Relaxed structures: Ga2AlBAs4

In Ga2AlBAs4, one Al atom in 8 was replaced by Be or Ge. All runs used one cell of 64 atoms, in which the atoms and the lattice relaxed.

Ga2AlBAs4 (P-42m), relaxed in r2SCAN+rVV10+SOC:
{"group": "P-42m", "cell": {"a": 5.455, "c": 5.409}, "sites": [["Al", "1d", 0.5, 0.5, 0], ["As", "4n", 0.229, 0.229, 0.2281], ["B", "1a", 0, 0, 0], ["Ga", "2f", 0, 0.5, 0.5]]}

Be substituting for Al in Ga2AlBAs4 (P-42m), 1 in 8, relaxed in r2SCAN:
{"group": "I-42m", "cell": {"a": 10.892, "c": 21.699}, "sites": [["Al", "2b", 0, 0, 0.5], ["Al", "4c", 0, 0.5, 0], ["Al", "4d", 0, 0.5, 0.25], ["Al", "4e", 0, 0, 0.2497], ["As", "8i", 0.1272, 0.1272, 0.9471], ["As", "8i", 0.1355, 0.1355, 0.6929], ["As", "8i", 0.1355, 0.1355, 0.1926], ["As", "8i", 0.1369, 0.1369, 0.4432], ["As", "16j", 0.1348, 0.3637, 0.0572], ["As", "16j", 0.1349, 0.3634, 0.8074], ["B", "8i", 0.2466, 0.2466, 0.9998], ["B", "8i", 0.2498, 0.2498, 0.2501], ["Be", "2a", 0, 0, 0], ["Ga", "16j", 0.0001, 0.2505, 0.3752], ["Ga", "16j", 0.0022, 0.2463, 0.8764]]}

Be substituting for Al in Ga2AlBAs4 (P-42m), 1 in 8, relaxed in PBEsol:
{"group": "I-42m", "cell": {"a": 10.869, "c": 21.625}, "sites": [["Al", "2b", 0, 0, 0.5], ["Al", "4c", 0, 0.5, 0], ["Al", "4d", 0, 0.5, 0.25], ["Al", "4e", 0, 0, 0.2497], ["As", "8i", 0.127, 0.127, 0.9478], ["As", "8i", 0.136, 0.136, 0.6931], ["As", "8i", 0.1362, 0.1362, 0.1928], ["As", "8i", 0.1378, 0.1378, 0.4436], ["As", "16j", 0.1353, 0.3629, 0.057], ["As", "16j", 0.1355, 0.3626, 0.8072], ["B", "8i", 0.2464, 0.2464, 0.9999], ["B", "8i", 0.2498, 0.2498, 0.2501], ["Be", "2a", 0, 0, 0], ["Ga", "16j", 0.0002, 0.2505, 0.3752], ["Ga", "16j", 0.0024, 0.246, 0.8765]]}

Be substituting for Al in Ga2AlBAs4 (P-42m), 1 in 8, relaxed in r2SCAN+rVV10+SOC:
{"group": "I-42m", "cell": {"a": 10.852, "c": 21.662}, "sites": [["Al", "2b", 0, 0, 0.5], ["Al", "4c", 0, 0.5, 0], ["Al", "4d", 0, 0.5, 0.25], ["Al", "4e", 0, 0, 0.2497], ["As", "8i", 0.1271, 0.1271, 0.9471], ["As", "8i", 0.1355, 0.1355, 0.6929], ["As", "8i", 0.1356, 0.1356, 0.1927], ["As", "8i", 0.137, 0.137, 0.4433], ["As", "16j", 0.1348, 0.3636, 0.0572], ["As", "16j", 0.1349, 0.3633, 0.8074], ["B", "8i", 0.2465, 0.2465, 0], ["B", "8i", 0.2498, 0.2498, 0.2503], ["Be", "2a", 0, 0, 0], ["Ga", "16j", 0.0002, 0.2505, 0.3752], ["Ga", "16j", 0.0022, 0.2463, 0.8764]]}

Be substituting for Al in Ga2AlBAs4 (P-42m), 1 in 8, relaxed in HSE06:
{"group": "I-42m", "cell": {"a": 10.899, "c": 21.71}, "sites": [["Al", "2b", 0, 0, 0.5], ["Al", "4c", 0, 0.5, 0], ["Al", "4d", 0, 0.5, 0.25], ["Al", "4e", 0, 0, 0.2497], ["As", "8i", 0.1274, 0.1274, 0.9475], ["As", "8i", 0.1359, 0.1359, 0.6931], ["As", "8i", 0.136, 0.136, 0.1929], ["As", "8i", 0.1374, 0.1374, 0.4435], ["As", "16j", 0.1352, 0.3632, 0.0569], ["As", "16j", 0.1353, 0.3629, 0.8071], ["B", "8i", 0.2466, 0.2466, 0.9997], ["B", "8i", 0.2498, 0.2498, 0.25], ["Be", "2a", 0, 0, 0], ["Ga", "16j", 0.0001, 0.2505, 0.3752], ["Ga", "16j", 0.0023, 0.2462, 0.8765]]}

Ge substituting for Al in Ga2AlBAs4 (P-42m), 1 in 8, relaxed in r2SCAN:
{"group": "I-42m", "cell": {"a": 10.958, "c": 21.738}, "sites": [["Al", "2b", 0, 0, 0.5], ["Al", "4c", 0, 0.5, 0], ["Al", "4d", 0, 0.5, 0.25], ["Al", "4e", 0, 0, 0.2501], ["As", "8i", 0.1354, 0.1354, 0.6931], ["As", "8i", 0.1355, 0.1355, 0.4431], ["As", "8i", 0.1358, 0.1358, 0.1936], ["As", "8i", 0.1364, 0.1364, 0.9423], ["As", "16j", 0.1351, 0.3643, 0.5571], ["As", "16j", 0.1354, 0.3642, 0.8072], ["B", "8i", 0.2493, 0.2493, 0.7504], ["B", "8i", 0.2496, 0.2496, 0.5009], ["Ga", "16j", 0.0002, 0.2493, 0.375], ["Ga", "16j", 0.0019, 0.2503, 0.1254], ["Ge", "2a", 0, 0, 0]]}

Ge substituting for Al in Ga2AlBAs4 (P-42m), 1 in 8, relaxed in PBEsol:
{"group": "I-42m", "cell": {"a": 10.938, "c": 21.665}, "sites": [["Al", "2b", 0, 0, 0.5], ["Al", "4c", 0, 0.5, 0], ["Al", "4d", 0, 0.5, 0.25], ["Al", "4e", 0, 0, 0.2502], ["As", "8i", 0.1361, 0.1361, 0.6933], ["As", "8i", 0.1365, 0.1365, 0.4435], ["As", "8i", 0.1365, 0.1365, 0.194], ["As", "8i", 0.1369, 0.1369, 0.9424], ["As", "16j", 0.1358, 0.3637, 0.5569], ["As", "16j", 0.1361, 0.3635, 0.807], ["B", "8i", 0.2493, 0.2493, 0.7505], ["B", "8i", 0.25, 0.25, 0.0009], ["Ga", "16j", 0.0002, 0.2492, 0.375], ["Ga", "16j", 0.0021, 0.2503, 0.1255], ["Ge", "2a", 0, 0, 0]]}

Ge substituting for Al in Ga2AlBAs4 (P-42m), 1 in 8, relaxed in r2SCAN+rVV10+SOC:
{"group": "I-42m", "cell": {"a": 10.928, "c": 21.655}, "sites": [["Al", "2b", 0, 0, 0.5], ["Al", "4c", 0, 0.5, 0], ["Al", "4d", 0, 0.5, 0.25], ["Al", "4e", 0, 0, 0.2501], ["As", "8i", 0.1355, 0.1355, 0.6931], ["As", "8i", 0.1356, 0.1356, 0.4431], ["As", "8i", 0.1358, 0.1358, 0.1936], ["As", "8i", 0.1364, 0.1364, 0.9423], ["As", "16j", 0.1352, 0.3643, 0.5571], ["As", "16j", 0.1354, 0.3641, 0.8073], ["B", "8i", 0.2493, 0.2493, 0.7504], ["B", "8i", 0.2497, 0.2497, 0.5009], ["Ga", "16j", 0.0002, 0.2493, 0.375], ["Ga", "16j", 0.0019, 0.2503, 0.1254], ["Ge", "2a", 0, 0, 0]]}

Ge substituting for Al in Ga2AlBAs4 (P-42m), 1 in 8, relaxed in HSE06:
{"group": "I-42m", "cell": {"a": 10.96, "c": 21.742}, "sites": [["Al", "2b", 0, 0, 0.5], ["Al", "4c", 0, 0.5, 0], ["Al", "4d", 0, 0.5, 0.25], ["Al", "4e", 0, 0, 0.2503], ["As", "8i", 0.1358, 0.1358, 0.6933], ["As", "8i", 0.1362, 0.1362, 0.194], ["As", "8i", 0.1363, 0.1363, 0.4434], ["As", "8i", 0.1364, 0.1364, 0.9423], ["As", "16j", 0.1356, 0.3639, 0.5567], ["As", "16j", 0.1357, 0.3639, 0.807], ["B", "8i", 0.2494, 0.2494, 0.7504], ["B", "8i", 0.2499, 0.2499, 0.0007], ["Ga", "16j", 0.0001, 0.2494, 0.3751], ["Ga", "16j", 0.0024, 0.2507, 0.1255], ["Ge", "2a", 0, 0, 0]]}
